Computed properties of W3CrB8 (P3m1)

W3CrB8 was derived from W3MoB8 (P3m1; itself made from WB2 by substitution) by replacing Mo by Cr.

PBE: plane-wave DFT (GPAW), gave the structure
SevenNet-l3i5: machine-learned potential, relaxed for itself

Computing times, on virtual CPUs of a shared server
Method | k-points | One run
PBE (GPAW) | 12×12×2 | 2.9 min on 2 CPUs
r2SCAN (VASP) | 12×12×2 | not given
SevenNet-l3i5 | n/a | 1.1 s on 1 CPU
One run is the wall time to compute the 12-atom cell from scratch, at fixed geometry with those k-points, plus any analysis of its bands, orbitals and charges, which differs between methods.

The density of states is a broadened average over interpolated bands, and can be 20% or more from the value at the Fermi level itself. The properties listed below are for a state with no moment on Cr.

The crystal is trigonal (P3m1). Its primitive cell in extended XYZ format, in Å:
12
Lattice="0 2.5935 -1.4974 0 -2.5935 -1.4974 -13.7533 0 0" pbc="T T T"
B -6.688 -0.865 -1.497
B -7.318 0.865 -1.497
B -10.171 0 0
B -0.272 -0.865 -1.497
B -10.183 0.865 -1.497
B -13.384 0.865 -1.497
B -3.479 -0.865 -1.497
B -3.479 0 0
Cr -8.781 -0.865 -1.497
W -11.801 -0.865 -1.497
W -5.105 0.865 -1.497
W -1.858 0.865 -1.497

Property | PBE | SevenNet-l3i5
Formation energy (eV/atom) | −0.358 | −0.371
Volume per atom (Å³) | 8.90 | 9.00
Bulk modulus (GPa) | n/a | 323
Density of states within 0.4 eV of E_F (states/eV per atom) | 0.34 | n/a

It has no band gap in PBE, and the states at the Fermi level are mainly W d and Cr d.

At 0 K, SevenNet-l3i5 finds no imaginary vibration in a supercell of 48 atoms.